Ca2HfSe4 (P21/m)

This crystal was derived from Ba2HfSe4 (P21/m) by replacing Ba by Ca.

We optimised the atoms and lattice with plane-wave HSE06 in VASP, keeping the symmetry. We then ran GLLB-SC (GPAW) on the result. For comparison we relaxed it with r2SCAN (VASP) and the machine-learned potential PET-OMat-S.

Computing times, on virtual CPUs of a shared Intel Xeon server
Method | k-points | One run
HSE06 (VASP) | 2×2×2 | not given
r2SCAN (VASP) | 4×4×3 | not given
GLLB-SC (GPAW) | 4×4×3 | 7.6 min on 2 CPUs
PET-OMat-S | n/a | under 1 s on 1 CPU
One run is the wall time to compute the 14-atom cell from scratch, at fixed geometry with those k-points, plus any analysis of its bands, orbitals and charges, which differs between methods. Semilocal runs correct the energies, forces and stresses of HSE06 (VASP) for a coarse k-mesh, and a single run's time leaves them out.

A machine-learned potential finds that this structure, once disturbed, distorts and gains at least 51 meV per atom. The HSE06 k-mesh is coarse, which can put its gap about 0.05 eV off.

Monoclinic, P21/m (No. 11), with a = 7.085 Å, b = 7.292 Å, c = 8.108 Å, β = 106.8°
Se 2e (0.473, 1/4, 0.619), 2e (0.466, 1/4, 0.116), 4f (0.990, 0.002, 0.251)
Ca 2e (0.200, 3/4, 0.049), 2e (0.779, 1/4, 0.445)
Hf 2e (0.267, 1/4, 0.814)

Ca has 6 Se at 2.91 to 3.13 Å; Hf has 4 Se at 2.45 to 2.53 Å.

Property | HSE06 | r2SCAN | PET-OMat-S | GLLB-SC
Band gap (eV) | 2.74 | 2.23 | n/a | 3.56
Formation energy (eV/atom) | −1.736 | −1.807 | −1.560 | n/a
Volume per atom (Å³) | 28.64 | 28.52 | 29.11 | n/a
Harmonic-mean electron mass (m_e) | 0.545 | 0.580 | n/a | n/a
Harmonic-mean hole mass (m_e) | 0.89 | n/a | n/a | n/a

In HSE06 the conduction edge is mainly Ca d and Hf d.

At 0 K, PET-OMat-S finds it unstable, with imaginary vibration at the zone centre (down to 57i cm⁻¹).